Relaxed structures: Mg2HfZrSi2

In Mg2HfZrSi2, every Mg atom was replaced by Al, In or Hg. Each began in the structure of Mg2HfZrSi2, and the atoms and the lattice relaxed within its symmetry.

In2HfZrSi2 (P-3m1), held on the lattice of Mg2HfZrSi2, relaxed in PBE (VASP):
{"group": "P-3m1", "cell": {"a": 4.483, "c": 6.215}, "sites": [["Hf", "1a", 0, 0, 0], ["In", "2d", "1/3", "2/3", 0.2659], ["Si", "2d", "1/3", "2/3", 0.7849], ["Zr", "1b", 0, 0, 0.5]]}
